Relaxed structures: TaMo

Films of TaMo with (110) faces were cut to different thicknesses. Each has the bulk's composition, and bare surfaces. Indices refer to the conventional cell of the ordered crystal (I4/mmm). On the cubic axes of the simpler crystal in which Mo and Ta aren't told apart, (110) is of the type {100}. The in-plane lattice was held at the bulk's, and all atoms relaxed.

TaMo (I4/mmm), relaxed in r2SCAN:
{"group": "I4/mmm", "cell": {"a": 4.539, "c": 12.959}, "sites": [["Mo", "4c", 0, 0.5, 0], ["Mo", "4e", 0, 0, 0.3759], ["Ta", "4d", 0, 0.5, 0.25], ["Ta", "4e", 0, 0, 0.1184]]}

TaMo (I4/mmm), relaxed in PBEsol:
{"group": "I4/mmm", "cell": {"a": 4.513, "c": 12.844}, "sites": [["Mo", "4c", 0, 0.5, 0], ["Mo", "4e", 0, 0, 0.376], ["Ta", "4d", 0, 0.5, 0.25], ["Ta", "4e", 0, 0, 0.1194]]}

The (110) surface of TaMo (I4/mmm), 4.8 Å film, relaxed in r2SCAN:
12
Lattice="7.2314 0.0094 0 -2.8565 5.7485 0 0 0 16.1912" pbc="T T F"
Ta 3.616 0.005 6.613
Ta 2.187 2.879 6.613
Mo -0.575 1.156 6.755
Mo -2.282 4.592 6.755
Mo 1.607 0.799 8.096
Ta 4.394 2.184 8.096
Ta -0.019 3.574 8.096
Mo 2.767 4.959 8.096
Mo -0.575 1.156 9.436
Mo -2.282 4.592 9.436
Ta 3.616 0.005 9.578
Ta 2.187 2.879 9.578

The (110) surface of TaMo (I4/mmm), 4.8 Å film, relaxed in PBEsol:
12
Lattice="7.171 0 0 -2.8401 5.7155 0 0 0 16.1912" pbc="T T F"
Ta 3.585 0 6.613
Ta 2.165 2.858 6.613
Mo -0.572 1.15 6.742
Mo -2.269 4.565 6.742
Mo 1.589 0.79 8.096
Ta 4.363 2.168 8.096
Ta -0.032 3.547 8.096
Mo 2.742 4.926 8.096
Mo -0.572 1.15 9.449
Mo -2.269 4.565 9.449
Ta 3.585 0 9.579
Ta 2.165 2.858 9.579

The (110) surface of TaMo (I4/mmm), 8.0 Å film, relaxed in r2SCAN:
20
Lattice="7.2314 0.0094 0 -2.8565 5.7485 0 0 0 19.3824" pbc="T T F"
Ta 3.616 0.005 6.611
Mo -0.588 1.184 6.633
Ta 2.187 2.879 6.611
Mo -2.268 4.565 6.633
Ta 4.415 2.194 8.036
Ta -0.04 3.564 8.036
Mo 1.454 0.723 8.096
Mo 2.92 5.035 8.096
Ta 3.616 0.005 9.691
Mo -0.714 1.437 9.691
Ta 2.187 2.879 9.691
Mo -2.142 4.311 9.691
Ta 1.388 0.69 11.346
Mo 4.349 2.161 11.286
Mo 0.026 3.597 11.286
Ta 2.986 5.068 11.346
Mo -0.84 1.691 12.749
Mo -2.016 4.058 12.749
Ta 3.616 0.005 12.771
Ta 2.187 2.879 12.771

The (110) surface of TaMo (I4/mmm), 8.0 Å film, relaxed in PBEsol:
20
Lattice="7.171 0 0 -2.8401 5.7155 0 0 0 19.3824" pbc="T T F"
Ta 3.585 0 6.617
Ta 2.165 2.858 6.617
Mo -0.594 1.195 6.661
Mo -2.246 4.52 6.661
Ta 4.376 2.174 8.039
Ta -0.045 3.541 8.039
Mo 1.446 0.719 8.106
Mo 2.885 4.997 8.106
Ta 3.585 0 9.691
Mo -0.71 1.429 9.691
Ta 2.165 2.858 9.691
Mo -2.13 4.287 9.691
Ta 1.375 0.683 11.343
Mo 4.305 2.139 11.277
Mo 0.026 3.576 11.277
Ta 2.956 5.032 11.343
Mo -0.826 1.663 12.722
Mo -2.014 4.053 12.722
Ta 3.585 0 12.766
Ta 2.165 2.858 12.766

The (110) surface of TaMo (I4/mmm), 11.2 Å film, relaxed in r2SCAN:
28
Lattice="7.2314 0.0094 0 -2.8565 5.7485 0 0 0 22.5736" pbc="T T F"
Ta 3.616 0.005 6.566
Mo -0.569 1.145 6.603
Ta 2.187 2.879 6.566
Mo -2.288 4.604 6.603
Ta 4.42 2.196 8.027
Ta -0.045 3.562 8.027
Mo 1.467 0.729 8.096
Mo 2.908 5.029 8.096
Ta 3.616 0.005 9.686
Mo -0.716 1.441 9.679
Ta 2.187 2.879 9.686
Mo -2.14 4.308 9.679
Ta 1.38 0.686 11.287
Mo 4.372 2.173 11.287
Mo 0.002 3.585 11.287
Ta 2.995 5.072 11.287
Ta 3.616 0.005 12.888
Mo -0.716 1.441 12.895
Ta 2.187 2.879 12.888
Mo -2.14 4.308 12.895
Mo 1.467 0.729 14.478
Ta 4.42 2.196 14.547
Ta -0.045 3.562 14.547
Mo 2.908 5.029 14.478
Ta 3.616 0.005 16.007
Mo -0.569 1.145 15.97
Ta 2.187 2.879 16.007
Mo -2.288 4.604 15.97

The (110) surface of TaMo (I4/mmm), 11.2 Å film, relaxed in PBEsol:
28
Lattice="7.171 0 0 -2.8401 5.7155 0 0 0 22.5736" pbc="T T F"
Ta 3.585 0 6.578
Mo -0.57 1.148 6.633
Ta 2.165 2.858 6.578
Mo -2.27 4.567 6.633
Ta 4.377 2.175 8.042
Ta -0.046 3.54 8.042
Mo 1.457 0.724 8.118
Mo 2.874 4.991 8.118
Ta 3.585 0 9.691
Mo -0.711 1.431 9.687
Ta 2.165 2.858 9.691
Mo -2.129 4.284 9.687
Ta 1.376 0.684 11.287
Mo 4.333 2.153 11.287
Mo -0.002 3.562 11.287
Ta 2.954 5.032 11.287
Ta 3.585 0 12.882
Mo -0.711 1.431 12.886
Ta 2.165 2.858 12.882
Mo -2.129 4.284 12.886
Mo 1.457 0.724 14.456
Ta 4.377 2.175 14.532
Ta -0.046 3.54 14.532
Mo 2.874 4.991 14.456
Mo -0.57 1.148 15.94
Mo -2.27 4.567 15.94
Ta 3.585 0 15.996
Ta 2.165 2.858 15.996

The (110) surface of TaMo (I4/mmm), 14.4 Å film, relaxed in r2SCAN:
36
Lattice="7.2314 0.0094 0 -2.8565 5.7485 0 0 0 25.7648" pbc="T T F"
Ta 3.616 0.005 6.559
Mo -0.57 1.148 6.594
Ta 2.187 2.879 6.559
Mo -2.286 4.601 6.594
Ta 4.419 2.196 8.022
Ta -0.044 3.562 8.022
Mo 1.462 0.727 8.089
Mo 2.913 5.031 8.089
Ta 3.616 0.005 9.664
Mo -0.715 1.439 9.667
Ta 2.187 2.879 9.664
Mo -2.142 4.31 9.667
Ta 1.378 0.685 11.288
Mo 4.366 2.169 11.283
Mo 0.009 3.588 11.283
Ta 2.997 5.073 11.288
Ta 3.616 0.005 12.882
Mo -0.714 1.437 12.882
Ta 2.187 2.879 12.882
Mo -2.142 4.311 12.882
Mo 1.437 0.714 14.482
Ta 4.425 2.199 14.477
Ta -0.05 3.559 14.477
Mo 2.938 5.044 14.482
Ta 3.616 0.005 16.1
Mo -0.713 1.435 16.098
Ta 2.187 2.879 16.1
Mo -2.143 4.313 16.098
Ta 1.384 0.688 17.742
Mo 4.341 2.157 17.676
Mo 0.034 3.601 17.676
Ta 2.991 5.07 17.742
Ta 3.616 0.005 19.206
Mo -0.858 1.726 19.171
Ta 2.187 2.879 19.206
Mo -1.999 4.022 19.171

The (110) surface of TaMo (I4/mmm), 14.4 Å film, relaxed in PBEsol:
36
Lattice="7.171 0 0 -2.8401 5.7155 0 0 0 25.7648" pbc="T T F"
Ta 3.585 0 6.582
Mo -0.57 1.148 6.631
Ta 2.165 2.858 6.582
Mo -2.27 4.568 6.631
Ta 4.377 2.175 8.045
Ta -0.046 3.54 8.045
Mo 1.453 0.722 8.119
Mo 2.877 4.993 8.119
Ta 3.585 0 9.681
Mo -0.711 1.43 9.684
Ta 2.165 2.858 9.681
Mo -2.129 4.285 9.684
Ta 1.375 0.683 11.298
Mo 4.327 2.15 11.293
Mo 0.004 3.565 11.293
Ta 2.956 5.032 11.298
Ta 3.585 0 12.882
Mo -0.71 1.429 12.882
Ta 2.165 2.858 12.882
Mo -2.13 4.287 12.882
Mo 1.424 0.708 14.472
Ta 4.376 2.174 14.467
Ta -0.045 3.541 14.467
Mo 2.907 5.008 14.472
Ta 3.585 0 16.084
Mo -0.709 1.428 16.08
Ta 2.165 2.858 16.084
Mo -2.131 4.288 16.08
Mo 4.297 2.135 17.646
Mo 0.033 3.58 17.646
Ta 1.374 0.683 17.72
Ta 2.957 5.033 17.72
Mo -0.85 1.71 19.133
Mo -1.99 4.006 19.133
Ta 3.585 0 19.183
Ta 2.165 2.858 19.183
